Relaxed structures: Ti4S2Se3Te3

The amount of Sb in Ti4S2Se3Te3 was varied, by putting it in place of one Ti atom (next to 3 S and 3 Se) in cells of 48 and 12 atoms. In each cell the atoms and the lattice relaxed.

Ti4S2Se3Te3 (P3m1), relaxed in LDA (Quantum ESPRESSO):
{"group": "P3m1", "cell": {"a": 3.446, "c": 24.962}, "sites": [["S", "1a", 0, 0, 0.3172], ["S", "1a", 0, 0, 0.9281], ["Se", "1a", 0, 0, 0.8077], ["Se", "1b", "1/3", "2/3", 0.5683], ["Se", "1b", "1/3", "2/3", 0.6945], ["Te", "1a", 0, 0, 0.4467], ["Te", "1b", "1/3", "2/3", 0.0467], ["Te", "1b", "1/3", "2/3", 0.1959], ["Ti", "1a", 0, 0, 0.1213], ["Ti", "1a", 0, 0, 0.6316], ["Ti", "1b", "1/3", "2/3", 0.3691], ["Ti", "1b", "1/3", "2/3", 0.8729]]}

Sb substituting for Ti (next to 3 S and 3 Se) in Ti4S2Se3Te3 (P3m1), 6.25% Sb, relaxed in r2SCAN+rVV10 (our DFT code):
{"group": "P3m1", "cell": {"a": 7.144, "c": 25.998}, "sites": [["S", "1b", "1/3", "2/3", 0.319], ["S", "1b", "1/3", "2/3", 0.9294], ["S", "3d", 0.3333, 0.1666, 0.319], ["S", "3d", 0.3527, 0.1764, 0.9292], ["Sb", "1a", 0, 0, 0.8611], ["Se", "1a", 0, 0, 0.5699], ["Se", "1a", 0, 0, 0.6913], ["Se", "1b", "1/3", "2/3", 0.8152], ["Se", "3d", 0.0021, 0.501, 0.6904], ["Se", "3d", 0.3687, 0.1843, 0.8083], ["Se", "3d", 0.5006, 0.0013, 0.5692], ["Te", "1a", 0, 0, 0.0521], ["Te", "1a", 0, 0, 0.1922], ["Te", "1b", "1/3", "2/3", 0.4421], ["Te", "3d", 0.001, 0.5005, 0.0527], ["Te", "3d", 0.3333, 0.1667, 0.4421], ["Te", "3d", 0.5004, 0.0007, 0.1927], ["Ti", "1a", 0, 0, 0.3683], ["Ti", "1b", "1/3", "2/3", 0.1232], ["Ti", "1b", "1/3", "2/3", 0.629], ["Ti", "3d", 0, 0.5, 0.3683], ["Ti", "3d", 0.3333, 0.1666, 0.6306], ["Ti", "3d", 0.3334, 0.1667, 0.1222], ["Ti", "3d", 0.5027, 0.0053, 0.8776]]}

Sb substituting for Ti (next to 3 S and 3 Se) in Ti4S2Se3Te3 (P3m1), 6.25% Sb, relaxed in rVV10 (our DFT code):
{"group": "P3m1", "cell": {"a": 7.251, "c": 25.783}, "sites": [["S", "1b", "1/3", "2/3", 0.3187], ["S", "1b", "1/3", "2/3", 0.9291], ["S", "3d", 0.3331, 0.1666, 0.3188], ["S", "3d", 0.3578, 0.1789, 0.9298], ["Sb", "1a", 0, 0, 0.8585], ["Se", "1a", 0, 0, 0.5687], ["Se", "1a", 0, 0, 0.6926], ["Se", "1b", "1/3", "2/3", 0.8141], ["Se", "3d", 0.0032, 0.5016, 0.6912], ["Se", "3d", 0.3716, 0.1858, 0.8062], ["Se", "3d", 0.5009, 0.0018, 0.568], ["Te", "1a", 0, 0, 0.0503], ["Te", "1a", 0, 0, 0.194], ["Te", "1b", "1/3", "2/3", 0.4438], ["Te", "3d", 0.0017, 0.5008, 0.0516], ["Te", "3d", 0.3334, 0.1667, 0.4438], ["Te", "3d", 0.5006, 0.0013, 0.1947], ["Ti", "1a", 0, 0, 0.3681], ["Ti", "1b", "1/3", "2/3", 0.1241], ["Ti", "1b", "1/3", "2/3", 0.6281], ["Ti", "3d", 0, 0.5, 0.3681], ["Ti", "3d", 0.3329, 0.1664, 0.6307], ["Ti", "3d", 0.3331, 0.1665, 0.1224], ["Ti", "3d", 0.5039, 0.0078, 0.8779]]}

Sb substituting for Ti (next to 3 S and 3 Se) in Ti4S2Se3Te3 (P3m1), 6.25% Sb, relaxed in LDA (CP2K):
{"group": "P3m1", "cell": {"a": 7.008, "c": 25.005}, "sites": [["S", "1b", "1/3", "2/3", 0.3177], ["S", "1b", "1/3", "2/3", 0.929], ["S", "3d", 0.3331, 0.1665, 0.3177], ["S", "3d", 0.3564, 0.1782, 0.9305], ["Sb", "1a", 0, 0, 0.8608], ["Se", "1a", 0, 0, 0.5682], ["Se", "1a", 0, 0, 0.6936], ["Se", "1b", "1/3", "2/3", 0.8122], ["Se", "3d", 0.0029, 0.5014, 0.6923], ["Se", "3d", 0.373, 0.1865, 0.8051], ["Se", "3d", 0.5008, 0.0015, 0.5677], ["Te", "1a", 0, 0, 0.0485], ["Te", "1a", 0, 0, 0.1954], ["Te", "1b", "1/3", "2/3", 0.445], ["Te", "3d", 0.0018, 0.5009, 0.0498], ["Te", "3d", 0.3335, 0.1668, 0.445], ["Te", "3d", 0.5007, 0.0014, 0.1962], ["Ti", "1a", 0, 0, 0.3684], ["Ti", "1b", "1/3", "2/3", 0.1241], ["Ti", "1b", "1/3", "2/3", 0.6289], ["Ti", "3d", 0, 0.5, 0.3683], ["Ti", "3d", 0.3327, 0.1663, 0.6308], ["Ti", "3d", 0.3333, 0.1666, 0.1224], ["Ti", "3d", 0.5032, 0.0063, 0.8767]]}

Sb substituting for Ti (next to 3 S and 3 Se) in Ti4S2Se3Te3 (P3m1), 25% Sb, relaxed in r2SCAN+rVV10 (our DFT code):
12
Lattice="3.61 0 0 -1.805 -3.1263 0 0 0 -26.1543" pbc="T T T"
S 0 0 -24.523
Sb 0 -2.084 -22.826
Se 0 0 -20.998
Se 0 -2.084 -17.972
Ti 0 0 -16.414
Se 0 -2.084 -14.838
Te 0 0 -11.541
Ti 0 -2.084 -9.627
S 0 0 -8.361
Te 0 -2.084 -5.082
Ti 0 0 -3.272
Te 0 -2.084 -1.472

Sb substituting for Ti (next to 3 S and 3 Se) in Ti4S2Se3Te3 (P3m1), 25% Sb, relaxed in rVV10 (our DFT code):
12
Lattice="3.67 0 0 -1.835 -3.1783 0 0 0 -25.8649" pbc="T T T"
S 0 0 -24.317
Sb 0 -2.119 -22.587
Se 0 0 -20.676
Se 0 -2.119 -17.756
Ti 0 0 -16.198
Se 0 -2.119 -14.6
Te 0 0 -11.453
Ti 0 -2.119 -9.51
S 0 0 -8.26
Te 0 -2.119 -5.103
Ti 0 0 -3.273
Te 0 -2.119 -1.457

Sb substituting for Ti (next to 3 S and 3 Se) in Ti4S2Se3Te3 (P3m1), 25% Sb, relaxed in LDA (Quantum ESPRESSO):
12
Lattice="3.5536 0 0 -1.7768 -3.0775 0 0 0 -24.4711" pbc="T T T"
S 0 0 -23.057
Sb 0 -2.052 -21.345
Se 0 0 -19.5
Se 0 -2.052 -16.861
Ti 0 0 -15.353
Se 0 -2.052 -13.794
Te 0 0 -10.889
Ti 0 -2.052 -8.998
S 0 0 -7.765
Te 0 -2.052 -4.878
Ti 0 0 -3.087
Te 0 -2.052 -1.299
